Relaxed structures: K2Li2AsBr

In K2Li2AsBr, every K atom was replaced by Na or Rb. Each began in the structure of K2Li2AsBr, and the atoms and the lattice relaxed within its symmetry.

Rb2Li2AsBr (R3m), held on the lattice of K2Li2AsBr, relaxed in PBEsol (VASP):
{"group": "R3m", "cell": {"a": 5.08, "c": 26.261}, "sites": [["As", "3a", 0, 0, 0.0015], ["Br", "3a", 0, 0, 0.4915], ["Li", "3a", 0, 0, 0.0969], ["Li", "3a", 0, 0, 0.6562], ["Rb", "3a", 0, 0, 0.3715], ["Rb", "3a", 0, 0, 0.8824]]}
